Monoclinic Li2CuAsS4 from first principles

This crystal was built from Cu3SbS4 (Pmn21) by replacing 66.7% of the Cu by Li in an ordered pattern, then replacing Sb by As.

Method
r2SCAN: meta-GGA DFT (VASP), gave the structure
HSE06: hybrid DFT (VASP), at the r2SCAN geometry
PBEsol: plane-wave DFT (GPAW), relaxed for itself

Computing times, on virtual CPUs of a shared Intel Xeon server
Method | k-points | One run
r2SCAN (VASP) | 3×4×4 | not given
r2SCAN (GPAW) | 3×4×4 | 2.2 min on 8 CPUs
PBEsol (GPAW) | 3×4×4 | 2.8 min on 2 CPUs
LC-ωPBE (VASP) | 2×2×2 | not given
HSE06 (VASP) | 2×2×2 | not given
One run is the wall time to compute the 16-atom cell from scratch, at fixed geometry with those k-points, plus any analysis of its bands, orbitals and charges, which differs between methods.

The formation energy's elemental references include the S8 molecule.

Structure
The crystal is monoclinic (Pc). Its primitive cell in fractional coordinates:
a, b, c = 7.767, 6.498, 6.219 Å; α, β, γ = 90°, 89.9°, 90°
S 0.9892 0.8578 0.3888
S 0.4892 0.1422 0.8888
S 0.008 0.1949 0.8526
S 0.508 0.8051 0.3526
S 0.2699 0.656 0.8889
S 0.2322 0.3238 0.369
S 0.7322 0.6762 0.869
S 0.7699 0.344 0.3889
Li 0.0036 0.8481 0.9945
Li 0.5036 0.1519 0.4945
Li 0.2457 0.6743 0.4982
Li 0.7457 0.3257 0.9982
Cu 0.2516 0.3208 0.0042
Cu 0.7516 0.6792 0.5042
As 0.9998 0.1778 0.4995
As 0.4998 0.8222 0.9995

Properties
Method | Band gap (eV) | Formation energy (eV/atom) | Volume per atom (Å³) | Harmonic-mean electron mass (m_e)
r2SCAN | 1.53 | −0.758 | 19.62 | 0.893
HSE06 | 2.45 | n/a | n/a | n/a
PBEsol | 1.21 | −0.634 | 19.54 | 0.865

In r2SCAN the gap is indirect; the valence edge is mainly Cu d and S p; the conduction edge is mainly S p and As s. LC-ωPBE typically makes a semiconductor's gap 4.5 eV too wide. The hybrid LC-ωPBE in the program VASP disagrees on the band gap, giving 7.51 eV.

Stability
At 0 K, the machine-learned potential PET-MAD-S 1.6 finds no imaginary vibration in a supercell of 64 atoms.